Relaxed structures: ZrTi2VC4

Biaxial strain was applied to ZrTi2VC4 in the (001) plane. Positive strain is tensile. Indices refer to the conventional cell of the ordered crystal (C2/m). The atoms and the rest of the lattice relaxed, so that the only stress is the imposed one.

ZrTi2VC4 (C2/m), relaxed in PBEsol (Quantum ESPRESSO):
{"group": "C2/m", "cell": {"a": 10.193, "b": 3.082, "c": 5.335, "beta": 99.97}, "sites": [["C", "4i", 0.1244, 0.5, 0.889], ["C", "4i", 0.1297, 0, 0.3603], ["Ti", "4i", 0.2483, 0, 0.7549], ["V", "2a", 0, 0, 0], ["Zr", "2d", 0, 0.5, 0.5]]}

ZrTi2VC4 (C2/m), relaxed in LDA (SIESTA):
{"group": "C2/m", "cell": {"a": 10.145, "b": 3.067, "c": 5.31, "beta": 99.97}, "sites": [["C", "4i", 0.1246, 0.5, 0.889], ["C", "4i", 0.1299, 0, 0.3605], ["Ti", "4i", 0.2482, 0, 0.7548], ["V", "2a", 0, 0, 0], ["Zr", "2d", 0, 0.5, 0.5]]}

ZrTi2VC4 (C2/m), -1.2% biaxial strain in the (001) plane, relaxed in r2SCAN (VASP):
{"group": "C2/m", "cell": {"a": 10.158, "b": 3.071, "c": 5.419, "beta": 99.9}, "sites": [["C", "4i", 0.1241, 0.5, 0.8886], ["C", "4i", 0.1297, 0, 0.3595], ["Ti", "4i", 0.2492, 0, 0.7569], ["V", "2a", 0, 0, 0], ["Zr", "2d", 0, 0.5, 0.5]]}

ZrTi2VC4 (C2/m), -1.2% biaxial strain in the (001) plane, relaxed in PBEsol (Quantum ESPRESSO):
{"group": "C2/m", "cell": {"a": 10.071, "b": 3.045, "c": 5.371, "beta": 99.96}, "sites": [["C", "4i", 0.1241, 0.5, 0.8889], ["C", "4i", 0.13, 0, 0.3596], ["Ti", "4i", 0.2484, 0, 0.7561], ["V", "2a", 0, 0, 0], ["Zr", "2d", 0, 0.5, 0.5]]}

ZrTi2VC4 (C2/m), -1.2% biaxial strain in the (001) plane, relaxed in LDA (SIESTA):
{"group": "C2/m", "cell": {"a": 10.024, "b": 3.03, "c": 5.347, "beta": 99.97}, "sites": [["C", "4i", 0.1243, 0.5, 0.8889], ["C", "4i", 0.1302, 0, 0.3597], ["Ti", "4i", 0.2484, 0, 0.756], ["V", "2a", 0, 0, 0], ["Zr", "2d", 0, 0.5, 0.5]]}

ZrTi2VC4 (C2/m), -2.4% biaxial strain in the (001) plane, relaxed in r2SCAN (VASP):
{"group": "C2/m", "cell": {"a": 10.034, "b": 3.034, "c": 5.457, "beta": 99.84}, "sites": [["C", "4i", 0.1238, 0.5, 0.8886], ["C", "4i", 0.13, 0, 0.3587], ["Ti", "4i", 0.2493, 0, 0.7583], ["V", "2a", 0, 0, 0], ["Zr", "2d", 0, 0.5, 0.5]]}

ZrTi2VC4 (C2/m), -2.4% biaxial strain in the (001) plane, relaxed in PBEsol (Quantum ESPRESSO):
{"group": "C2/m", "cell": {"a": 9.949, "b": 3.008, "c": 5.411, "beta": 99.99}, "sites": [["C", "4i", 0.1239, 0.5, 0.8889], ["C", "4i", 0.1303, 0, 0.3588], ["Ti", "4i", 0.2485, 0, 0.7575], ["V", "2a", 0, 0, 0], ["Zr", "2d", 0, 0.5, 0.5]]}

ZrTi2VC4 (C2/m), -2.4% biaxial strain in the (001) plane, relaxed in LDA (SIESTA):
{"group": "C2/m", "cell": {"a": 9.902, "b": 2.994, "c": 5.387, "beta": 100.01}, "sites": [["C", "4i", 0.1241, 0.5, 0.8889], ["C", "4i", 0.1305, 0, 0.3589], ["Ti", "4i", 0.2485, 0, 0.7574], ["V", "2a", 0, 0, 0], ["Zr", "2d", 0, 0.5, 0.5]]}

ZrTi2VC4 (C2/m), -3.6% biaxial strain in the (001) plane, relaxed in r2SCAN (VASP):
{"group": "C2/m", "cell": {"a": 9.911, "b": 2.997, "c": 5.5, "beta": 99.82}, "sites": [["C", "4i", 0.1235, 0.5, 0.8885], ["C", "4i", 0.1303, 0, 0.3578], ["Ti", "4i", 0.2493, 0, 0.7599], ["V", "2a", 0, 0, 0], ["Zr", "2d", 0, 0.5, 0.5]]}

ZrTi2VC4 (C2/m), -3.6% biaxial strain in the (001) plane, relaxed in PBEsol (Quantum ESPRESSO):
{"group": "C2/m", "cell": {"a": 9.826, "b": 2.971, "c": 5.455, "beta": 100.06}, "sites": [["C", "4i", 0.1236, 0.5, 0.8888], ["C", "4i", 0.1306, 0, 0.358], ["Ti", "4i", 0.2487, 0, 0.7591], ["V", "2a", 0, 0, 0], ["Zr", "2d", 0, 0.5, 0.5]]}

ZrTi2VC4 (C2/m), -3.6% biaxial strain in the (001) plane, relaxed in LDA (SIESTA):
{"group": "C2/m", "cell": {"a": 9.78, "b": 2.957, "c": 5.431, "beta": 100.09}, "sites": [["C", "4i", 0.1238, 0.5, 0.8888], ["C", "4i", 0.1308, 0, 0.3581], ["Ti", "4i", 0.2487, 0, 0.759], ["V", "2a", 0, 0, 0], ["Zr", "2d", 0, 0.5, 0.5]]}

ZrTi2VC4 (C2/m), -3.6% biaxial strain in the (001) plane, other dimensions held, relaxed in r2SCAN (VASP):
{"group": "C2/m", "cell": {"a": 9.911, "b": 2.997, "c": 5.379, "beta": 99.66}, "sites": [["C", "4i", 0.1237, 0.5, 0.8888], ["C", "4i", 0.1305, 0, 0.359], ["Ti", "4i", 0.2484, 0, 0.7574], ["V", "2a", 0, 0, 0], ["Zr", "2d", 0, 0.5, 0.5]]}

ZrTi2VC4 (C2/m), -3.6% biaxial strain in the (001) plane, other dimensions held, relaxed in PBEsol (Quantum ESPRESSO):
{"group": "C2/m", "cell": {"a": 9.826, "b": 2.971, "c": 5.329, "beta": 99.62}, "sites": [["C", "4i", 0.1238, 0.5, 0.8891], ["C", "4i", 0.1308, 0, 0.359], ["Ti", "4i", 0.2477, 0, 0.7567], ["V", "2a", 0, 0, 0], ["Zr", "2d", 0, 0.5, 0.5]]}

ZrTi2VC4 (C2/m), -3.6% biaxial strain in the (001) plane, other dimensions held, relaxed in LDA (SIESTA):
{"group": "C2/m", "cell": {"a": 9.78, "b": 2.957, "c": 5.305, "beta": 99.62}, "sites": [["C", "4i", 0.124, 0.5, 0.8892], ["C", "4i", 0.1311, 0, 0.3591], ["Ti", "4i", 0.2477, 0, 0.7566], ["V", "2a", 0, 0, 0], ["Zr", "2d", 0, 0.5, 0.5]]}
